Relaxed structures: BaTa2O6

In BaTa2O6, a fraction x of the Ba atoms was replaced by Sr. Every composition used one cell of 18 atoms with 2 of these sites, and the atoms and the lattice relaxed.

BaTa2O6 (Pbam), relaxed in SOGGA (VASP):
{"group": "Pbam", "cell": {"a": 6.041, "b": 10.392, "c": 3.91}, "sites": [["Ba", "2a", 0, 0, 0], ["O", "4g", 0.0902, 0.3483, 0], ["O", "4h", 0.1133, 0.8044, 0.5], ["O", "4h", 0.1984, 0.5364, 0.5], ["Ta", "4h", 0.0564, 0.3511, 0.5]]}

BaSrTa4O12 (P2/m), unstable to distortion according to a learned potential, relaxed in PBEsol (our DFT code):
{"group": "P2/m", "cell": {"a": 5.927, "b": 3.893, "c": 10.507, "beta": 90.69}, "sites": [["Ba", "1g", 0.5, 0, 0.5], ["O", "2m", 0.0898, 0, 0.6492], ["O", "2m", 0.4034, 0, 0.1432], ["O", "2n", 0.1092, 0.5, 0.1953], ["O", "2n", 0.2012, 0.5, 0.4646], ["O", "2n", 0.2926, 0.5, 0.962], ["O", "2n", 0.3906, 0.5, 0.6983], ["Sr", "1a", 0, 0, 0], ["Ta", "2n", 0.0534, 0.5, 0.6496], ["Ta", "2n", 0.444, 0.5, 0.1457]]}

BaSrTa4O12 (P2/m), unstable to distortion according to a learned potential, relaxed in r2SCAN (our DFT code):
{"group": "P2/m", "cell": {"a": 5.98, "b": 3.898, "c": 10.498, "beta": 90.75}, "sites": [["Ba", "1g", 0.5, 0, 0.5], ["O", "2m", 0.0876, 0, 0.6511], ["O", "2m", 0.4053, 0, 0.1451], ["O", "2n", 0.1114, 0.5, 0.195], ["O", "2n", 0.1985, 0.5, 0.4644], ["O", "2n", 0.2953, 0.5, 0.962], ["O", "2n", 0.3879, 0.5, 0.6985], ["Sr", "1a", 0, 0, 0], ["Ta", "2n", 0.0516, 0.5, 0.6506], ["Ta", "2n", 0.4455, 0.5, 0.1465]]}

BaSrTa4O12 (P2/m), unstable to distortion according to a learned potential, relaxed in SOGGA (VASP):
{"group": "P2/m", "cell": {"a": 5.927, "b": 3.895, "c": 10.469, "beta": 90.67}, "sites": [["Ba", "1g", 0.5, 0, 0.5], ["O", "2m", 0.0906, 0, 0.6495], ["O", "2m", 0.4028, 0, 0.1438], ["O", "2n", 0.1078, 0.5, 0.1946], ["O", "2n", 0.2014, 0.5, 0.4646], ["O", "2n", 0.2929, 0.5, 0.9619], ["O", "2n", 0.3919, 0.5, 0.6974], ["Sr", "1a", 0, 0, 0], ["Ta", "2n", 0.0557, 0.5, 0.6494], ["Ta", "2n", 0.4417, 0.5, 0.1457]]}

BaSrTa4O12 (P2/m), unstable to distortion according to a learned potential, relaxed in HISS (our DFT code):
{"group": "P2/m", "cell": {"a": 5.945, "b": 3.88, "c": 10.505, "beta": 90.69}, "sites": [["Ba", "1g", 0.5, 0, 0.5], ["O", "2m", 0.0858, 0, 0.65], ["O", "2m", 0.4076, 0, 0.1443], ["O", "2n", 0.1151, 0.5, 0.198], ["O", "2n", 0.1984, 0.5, 0.4661], ["O", "2n", 0.2954, 0.5, 0.9637], ["O", "2n", 0.385, 0.5, 0.7007], ["Sr", "1a", 0, 0, 0], ["Ta", "2n", 0.0522, 0.5, 0.6494], ["Ta", "2n", 0.4451, 0.5, 0.1458]]}

SrTa2O6 (Pbam), unstable to distortion according to a learned potential, relaxed in HSE06 (our DFT code):
{"group": "Pbam", "cell": {"a": 5.792, "b": 10.746, "c": 3.874}, "sites": [["O", "4g", 0.0903, 0.3605, 0], ["O", "4h", 0.1135, 0.7972, 0.5], ["O", "4h", 0.2124, 0.5341, 0.5], ["Sr", "2a", 0, 0, 0], ["Ta", "4h", 0.0496, 0.3548, 0.5]]}

SrTa2O6 (Pbam), unstable to distortion according to a learned potential, relaxed in PBEsol (our DFT code):
{"group": "Pbam", "cell": {"a": 5.76, "b": 10.697, "c": 3.875}, "sites": [["O", "4g", 0.0952, 0.3615, 0], ["O", "4h", 0.107, 0.7996, 0.5], ["O", "4h", 0.2143, 0.5356, 0.5], ["Sr", "2a", 0, 0, 0], ["Ta", "4h", 0.0526, 0.3549, 0.5]]}

SrTa2O6 (Pbam), unstable to distortion according to a learned potential, relaxed in r2SCAN (our DFT code):
{"group": "Pbam", "cell": {"a": 5.814, "b": 10.665, "c": 3.878}, "sites": [["O", "4g", 0.0936, 0.3593, 0], ["O", "4h", 0.1082, 0.8005, 0.5], ["O", "4h", 0.2113, 0.536, 0.5], ["Sr", "2a", 0, 0, 0], ["Ta", "4h", 0.0514, 0.3538, 0.5]]}

SrTa2O6 (Pbam), unstable to distortion according to a learned potential, relaxed in HISS (our DFT code):
{"group": "Pbam", "cell": {"a": 5.775, "b": 10.685, "c": 3.863}, "sites": [["O", "4g", 0.0908, 0.3601, 0], ["O", "4h", 0.1127, 0.7976, 0.5], ["O", "4h", 0.2114, 0.534, 0.5], ["Sr", "2a", 0, 0, 0], ["Ta", "4h", 0.0516, 0.3547, 0.5]]}
